Relaxed structures: TlCrO2Cl2

In TlCrO2Cl2, the spins of the Cr atoms were started parallel, alternating in sign from one plane of Cr to the next, or absent. Indices refer to the conventional cell of the ordered crystal (Pmm2). The atoms, the lattice and the sizes of the moments relaxed in each state.

TlCrO2Cl2 (Pmm2), spins ferromagnetic, relaxed in r2SCAN+rVV10 (our DFT code):
{"group": "Pmm2", "cell": {"a": 3.392, "b": 3.951, "c": 8.124}, "sites": [["Cl", "1b", 0, 0.5, 0.4516], ["Cl", "1c", 0.5, 0, 0.7621], ["Cr", "1d", 0.5, 0.5, 0.2502], ["O", "1b", 0, 0.5, 0.1053], ["O", "1c", 0.5, 0, 0.1989], ["Tl", "1a", 0, 0, 0.9987]]}

TlCrO2Cl2 (Pmm2), spins ferromagnetic, relaxed in rVV10 (our DFT code):
{"group": "Pmm2", "cell": {"a": 3.45, "b": 3.968, "c": 8.161}, "sites": [["Cl", "1b", 0, 0.5, 0.4556], ["Cl", "1c", 0.5, 0, 0.7517], ["Cr", "1d", 0.5, 0.5, 0.254], ["O", "1b", 0, 0.5, 0.1101], ["O", "1c", 0.5, 0, 0.2029], ["Tl", "1a", 0, 0, 0.9928]]}

TlCrO2Cl2 (Pmm2), spins ferromagnetic, relaxed in SCAN+rVV10 (VASP):
{"group": "Pmm2", "cell": {"a": 3.387, "b": 3.956, "c": 8.149}, "sites": [["Cl", "1b", 0, 0.5, 0.4506], ["Cl", "1c", 0.5, 0, 0.7634], ["Cr", "1d", 0.5, 0.5, 0.2496], ["O", "1b", 0, 0.5, 0.1047], ["O", "1c", 0.5, 0, 0.1996], ["Tl", "1a", 0, 0, 0.999]]}

TlCrO2Cl2 (Pmm2), spins alternating (001) planes, relaxed in r2SCAN+rVV10 (our DFT code):
{"group": "Pmm2", "cell": {"a": 3.392, "b": 3.951, "c": 8.124}, "sites": [["Cl", "1b", 0, 0.5, 0.4516], ["Cl", "1c", 0.5, 0, 0.7622], ["Cr", "1d", 0.5, 0.5, 0.2502], ["O", "1b", 0, 0.5, 0.1053], ["O", "1c", 0.5, 0, 0.1989], ["Tl", "1a", 0, 0, 0.9987]]}

TlCrO2Cl2 (Pmm2), spins alternating (001) planes, relaxed in rVV10 (our DFT code):
{"group": "Pmm2", "cell": {"a": 3.45, "b": 3.969, "c": 8.157}, "sites": [["Cl", "1b", 0, 0.5, 0.4557], ["Cl", "1c", 0.5, 0, 0.7515], ["Cr", "1d", 0.5, 0.5, 0.254], ["O", "1b", 0, 0.5, 0.1101], ["O", "1c", 0.5, 0, 0.2029], ["Tl", "1a", 0, 0, 0.9927]]}

TlCrO2Cl2 (Pmm2), spins alternating (010) planes, relaxed in r2SCAN+rVV10 (our DFT code):
{"group": "Pmm2", "cell": {"a": 3.388, "b": 3.956, "c": 8.121}, "sites": [["Cl", "1b", 0, 0.5, 0.4515], ["Cl", "1c", 0.5, 0, 0.7621], ["Cr", "1d", 0.5, 0.5, 0.2498], ["O", "1b", 0, 0.5, 0.1049], ["O", "1c", 0.5, 0, 0.1998], ["Tl", "1a", 0, 0, 0.9989]]}

TlCrO2Cl2 (Pmm2), spins alternating (010) planes, relaxed in rVV10 (our DFT code):
{"group": "Pmm2", "cell": {"a": 3.444, "b": 3.964, "c": 8.172}, "sites": [["Cl", "1b", 0, 0.5, 0.5448], ["Cl", "1c", 0.5, 0, 0.2488], ["Cr", "1d", 0.5, 0.5, 0.7464], ["O", "1b", 0, 0.5, 0.8897], ["O", "1c", 0.5, 0, 0.7958], ["Tl", "1a", 0, 0, 0.0076]]}

TlCrO2Cl2 (Pmm2), spins alternating (100) planes, relaxed in r2SCAN+rVV10 (our DFT code):
{"group": "Pmm2", "cell": {"a": 3.389, "b": 3.945, "c": 8.14}, "sites": [["Cl", "1b", 0, 0.5, 0.5484], ["Cl", "1c", 0.5, 0, 0.2379], ["Cr", "1d", 0.5, 0.5, 0.7497], ["O", "1b", 0, 0.5, 0.8944], ["O", "1c", 0.5, 0, 0.801], ["Tl", "1a", 0, 0, 0.0016]]}

TlCrO2Cl2 (Pmm2), spins alternating (100) planes, relaxed in rVV10 (our DFT code):
{"group": "Pmm2", "cell": {"a": 3.44, "b": 3.949, "c": 8.209}, "sites": [["Cl", "1b", 0, 0.5, 0.5449], ["Cl", "1c", 0.5, 0, 0.2493], ["Cr", "1d", 0.5, 0.5, 0.7459], ["O", "1b", 0, 0.5, 0.8884], ["O", "1c", 0.5, 0, 0.7959], ["Tl", "1a", 0, 0, 0.0086]]}

TlCrO2Cl2 (Pmm2), no spin, relaxed in r2SCAN+rVV10 (our DFT code):
{"group": "Pmm2", "cell": {"a": 3.157, "b": 3.538, "c": 9.978}, "sites": [["Cl", "1b", 0, 0.5, 0.4408], ["Cl", "1c", 0.5, 0, 0.7051], ["Cr", "1d", 0.5, 0.5, 0.2611], ["O", "1b", 0, 0.5, 0.1717], ["O", "1c", 0.5, 0, 0.2623], ["Tl", "1a", 0, 0, 0.9259]]}

TlCrO2Cl2 (Pmm2), no spin, relaxed in rVV10 (our DFT code):
{"group": "Pmm2", "cell": {"a": 3.209, "b": 3.588, "c": 9.974}, "sites": [["Cl", "1b", 0, 0.5, 0.4438], ["Cl", "1c", 0.5, 0, 0.7011], ["Cr", "1d", 0.5, 0.5, 0.2611], ["O", "1b", 0, 0.5, 0.1698], ["O", "1c", 0.5, 0, 0.2626], ["Tl", "1a", 0, 0, 0.9286]]}

TlCrO2Cl2 (Pmm2), no spin, relaxed in SCAN+rVV10 (VASP):
{"group": "Pmm2", "cell": {"a": 3.17, "b": 3.55, "c": 9.928}, "sites": [["Cl", "1b", 0, 0.5, 0.4412], ["Cl", "1c", 0.5, 0, 0.7047], ["Cr", "1d", 0.5, 0.5, 0.2616], ["O", "1b", 0, 0.5, 0.1712], ["O", "1c", 0.5, 0, 0.2624], ["Tl", "1a", 0, 0, 0.9258]]}
